Magnetic moments of K2Cr6O13 (C2/m)

The starting structure is that of K2Ti6O13 (C2/m), with Ti replaced by Cr.

Method
VASP relaxed the atoms and the lattice in PBE+U, with PBE PAW potentials (O, K_sv, Cr_pv), a 520 eV cutoff, Gaussian smearing of 0.05 eV, U = 3.7 eV on Cr d and 6×6×3 k-points along the computed cell's own vectors. r2SCAN was run once at that geometry, with no U, from the same starting spins. Its potential for Cr has the 3p shell in the core. The spins are collinear and spin–orbit coupling is left out, so no moment has an orbital part. An atom's moment is the part within a sphere round it, so the atoms' moments needn't add up to the cell's. In a test, such moments on V to Ni lay typically 0.2 to 0.4 μB from measured ordered moments. In a test, a search of spin orders like the one below ended with antiparallel spins for three in four known antiferromagnets, and with parallel ones for seven in eight ferromagnets.

Computing times, on virtual CPUs of a shared server
Method | k-points | Work | Runs | Total CPU time
PBE+U (VASP) | 6×6×3 | 1 cell of 21 atoms, relaxed | 7 | 10 h
r2SCAN (VASP) | 6×6×3 | 1 cell of 21 atoms, fixed geometry | 1 | 1.7 h
A total includes any relaxation, mostly from another method's geometry, and further runs for band edges, spin states, other properties or references, whose cells and meshes can differ.

In a metal, r2SCAN tends to overstate moments. The PBE+U formation energy is against the pure elements, each relaxed by the same method but with no U on Cr. It includes the fitted corrections of Wang et al. (2021) that the Materials Project uses: −0.687 eV for each O and −1.999 eV for each Cr. In a test on known compounds, such values lay typically 0.05 eV per atom from measured enthalpies, and over 0.18 in one case of ten. It doesn't show whether the crystal is stable against other compounds.

Results
Net spin moment of the 21-atom cell: PBE+U gives 12.00 μB, r2SCAN gives 12.00 μB
Formation energy: PBE+U gives −2.003 eV/atom
Volume: PBE+U gives 12.56 Å³ per atom

In PBE+U the state given has parallel spins, and no gap or one of under 0.1 eV. Its spins started with sizes of 4 μB on Cr. The crystal was first relaxed from a start with parallel spins, and two other patterns of signs were then tried at that geometry. The first state is the one given. The nearest other had antiparallel spins that cancel, and lay 106 meV per atom of Cr above it. An order that wasn't tried may lie lower. The relaxation kept the symmetry of the atoms and their starting spins. Any distortions of under 0.02 Å were then averaged out.

Structure
The crystal is monoclinic (C2/m). Its 21-atom cell in extended XYZ format, in Å:
21
Lattice="0 -3.8963 0 -7.6712 1.9482 -0.0073 1.5088 0 -8.8211" pbc="T T T"
O -1.24 0 -8.095
O -4.922 -1.948 -0.733
O -4.146 0 -7.797
O -2.017 -1.948 -1.032
O -1.199 0 -5.435
O -4.964 -1.948 -3.393
O -3.693 0 -5.08
O -2.47 -1.948 -3.749
O 0 0 0
O -2.903 -1.948 -6.721
O -3.26 0 -2.107
O -5.412 -1.948 -6.237
O -0.75 0 -2.592
K -6.559 0 -2.203
K 0.397 -1.948 -6.625
Cr -2.491 0 -6.863
Cr -3.671 -1.948 -1.966
Cr -2.068 0 -3.826
Cr -4.094 -1.948 -5.003
Cr -1.639 0 -0.867
Cr -4.523 -1.948 -7.961

Spin moments in μB, in the same order of atoms:
PBE+U: −0.22 −0.22 −0.16 −0.16 −0.19 −0.19 −0.10 −0.10 −0.27 −0.08 −0.08 −0.23 −0.23 0.00 0.00 2.24 2.24 2.36 2.36 2.55 2.55
r2SCAN: −0.18 −0.18 −0.10 −0.10 −0.16 −0.16 −0.06 −0.06 −0.10 −0.05 −0.05 −0.21 −0.21 0.00 0.00 2.11 2.11 2.28 2.28 2.35 2.35